Relaxed structures: MgVI4

Sheets with different numbers of (100) layers were taken from layered MgVI4, stacked as in the bulk. Indices refer to the conventional cell of the ordered crystal (P2/m). On the hexagonal axes of the simpler crystal in which Mg and V aren't told apart, (100) is of the type {0001}. Each sheet stands free in vacuum, and its atoms and in-plane lattice relaxed.

MgVI4 (P2/m), spin-polarized, relaxed in HSE06+D3 (VASP):
{"group": "P2/m", "cell": {"a": 6.986, "b": 4.126, "c": 7.124, "beta": 90.02}, "sites": [["I", "2m", 0.2305, 0, 0.3382], ["I", "2n", 0.2353, 0.5, 0.8286], ["Mg", "1a", 0, 0, 0], ["V", "1f", 0, 0.5, 0.5]]}

MgVI4 (P2/m), spin-polarized, relaxed in rVV10 (our DFT code):
{"group": "P2/m", "cell": {"a": 6.702, "b": 4.161, "c": 7.18, "beta": 90.03}, "sites": [["I", "2m", 0.2414, 0, 0.3399], ["I", "2n", 0.2491, 0.5, 0.8266], ["Mg", "1a", 0, 0, 0], ["V", "1f", 0, 0.5, 0.5]]}

A sheet of MgVI4 (P2/m), 1 layer, spin-polarized, relaxed in HSE06+D3 (VASP):
6
Lattice="4.1278 0 0 0 7.129 0 0 0 16.3386" pbc="T T F"
I 2.064 5.907 6.521
I 0 2.411 6.552
Mg 0 0 8.169
V 2.064 3.564 8.169
I 2.064 1.222 9.818
I 0 4.718 9.786

A sheet of MgVI4 (P2/m), 1 layer, spin-polarized, relaxed in rVV10 (our DFT code):
6
Lattice="4.1527 0 0 0 7.1694 0 0 0 16.3386" pbc="T T F"
I 0 2.438 6.54
I 2.076 5.926 6.497
Mg 0 0 8.169
V 2.076 3.585 8.169
I 2.076 1.244 9.841
I 0 4.731 9.798

A sheet of MgVI4 (P2/m), 1 layer, spin-polarized, relaxed in r2SCAN+D3(BJ) (our DFT code):
6
Lattice="4.1215 0 0 0 7.1198 0 0 0 16.3386" pbc="T T F"
I 0 2.413 6.548
I 2.061 5.895 6.514
Mg 0 0 8.169
V 2.061 3.56 8.169
I 2.061 1.225 9.825
I 0 4.707 9.79

A sheet of MgVI4 (P2/m), 2 layers, spin-polarized, relaxed in HSE06+D3 (VASP):
12
Lattice="4.1272 0 0 0 7.1251 0 0 0 23.043" pbc="T T F"
I 0 2.41 6.402
I 2.064 5.904 6.37
Mg 0 0 8.018
V 2.064 3.564 8.019
I 0 4.717 9.63
I 2.064 1.222 9.662
I 0 2.412 13.413
I 2.064 5.908 13.381
Mg 0 0.004 15.025
V 2.064 3.565 15.024
I 0 4.719 16.641
I 2.064 1.225 16.673

A sheet of MgVI4 (P2/m), 2 layers, spin-polarized, relaxed in rVV10 (our DFT code):
12
Lattice="4.1563 0 0 0 7.173 0 0 0 23.043" pbc="T T F"
I 0 2.442 6.533
I 2.078 5.93 6.486
Mg 0 0.002 8.154
V 2.078 3.59 8.161
I 2.078 1.246 9.829
I 0 4.738 9.781
I 2.078 5.931 13.214
I 0 2.439 13.262
Mg 0 0.002 14.889
V 2.078 3.587 14.881
I 0 4.735 16.51
I 2.078 1.247 16.557

A sheet of MgVI4 (P2/m), 2 layers, spin-polarized, relaxed in r2SCAN+D3(BJ) (our DFT code):
12
Lattice="4.1199 0 0 0 7.115 0 0 0 23.043" pbc="T T F"
I 0 2.412 6.491
I 2.06 5.892 6.455
Mg 0 0 8.11
V 2.06 3.559 8.112
I 0 4.706 9.726
I 2.06 1.225 9.763
I 0 2.413 13.317
I 2.06 5.894 13.28
Mg 0 0.004 14.933
V 2.06 3.56 14.931
I 2.06 1.227 16.588
I 0 4.707 16.552
